LuInSb2O8 (Cm)

LuInSb2O8 was derived from GaNbO4 (C2/m) by replacing 50% of the Ga by Lu in an ordered pattern, then replacing Ga by In, then replacing Nb by Sb.

The geometry is from r2SCAN (our DFT code, 500 eV cutoff) under symmetry constraints. Single-point runs followed with the hybrid HSE06 (our DFT code) and the hybrid LC-ωPBE (our DFT code). Values from PBEsol (our DFT code) follow a separate relaxation.

Computing times, on virtual CPUs of a shared AMD EPYC server
Method | k-points | One run
r2SCAN (our DFT code) | 7×7×4 | 3 min on 1 CPU
PBEsol (our DFT code) | 7×7×4 | 1.8 min on 1 CPU
r2SCAN+D3(BJ)-ATM (our DFT code) | 7×7×4 | 89 s on 1 CPU
HSE06 (our DFT code) | 4×4×2 | 1.9 min on 1 CPU
LC-ωPBE (our DFT code) | 4×4×2 | 3.1 min on 1 CPU
HSE06+BSE (VASP) | 6×6×3 | not given
One run is the wall time to compute the 12-atom cell from scratch, at fixed geometry with those k-points, plus any analysis of its bands, orbitals and charges, which differs between methods. The time of a method with +BSE in its name includes its semilocal bands and screening, but not the run whose gap it borrows.

Spin-orbit coupling is left out of the properties listed below, though the crystal holds Sb. LC-ωPBE is a long-range-corrected hybrid that was made for molecules, and leaves out a solid's screening. LC-ωPBE typically makes a semiconductor's gap 4.5 eV too wide.

The crystal is monoclinic (Cm). Its primitive cell in extended XYZ format, in Å:
12
Lattice="6.6298 -1.9782 0.0776 6.6298 1.9782 0.0776 -2.0828 0 6.597" pbc="T T T"
O -0.086 0 2.539
O 11.205 0 4.233
O -0.316 0 6.432
O 11.61 0 0.316
O 1.912 0 4.348
O 9.277 0 2.395
O 4.28 0 2.142
O 6.889 0 4.595
Lu 1.974 0 1.844
In 9.171 0 4.931
Sb -0.125 0 4.58
Sb 11.271 0 2.158

Lu has 6 O at 2.02 to 2.50 Å; In has 6 O at 2.01 to 2.54 Å; Sb has 6 O at 1.86 to 2.08 Å.

Property | Method and value
Band gap (eV) | r2SCAN gives 2.27, HSE06 gives 3.37, PBEsol gives 1.58, LC-ωPBE gives 9.00
Formation energy (eV/atom) | r2SCAN gives −2.027, PBEsol gives −1.868
Volume per atom (Å³) | r2SCAN gives 14.47, PBEsol gives 14.54
Mean static permittivity | r2SCAN gives 10.9, PBEsol gives 11.7
Bulk modulus (GPa) | PBEsol gives 140
Harmonic-mean electron mass (m_e) | r2SCAN gives 0.341, PBEsol gives 0.320
Long-wavelength refractive index | r2SCAN gives 1.91, PBEsol gives 2.02

In r2SCAN the gap is indirect; the valence edge is mainly O p. Excitons were added by the Bethe-Salpeter equation (HSE06+BSE, in VASP), on r2SCAN bands moved rigidly to the gap of HSE06. The equation's k-mesh and limited bands can put its refractive index 5% off, or 10% near the absorption edge. HSE06's gap is often 1 to 3 eV too narrow in a wide-gap crystal, and about 1 eV in a thin film, which puts the excitons too low by as much, and an index up to 15% too high. In HSE06+BSE, the mean refractive index at 589 nm is 1.98.

At 0 K, r2SCAN finds no imaginary vibration at the zone centre.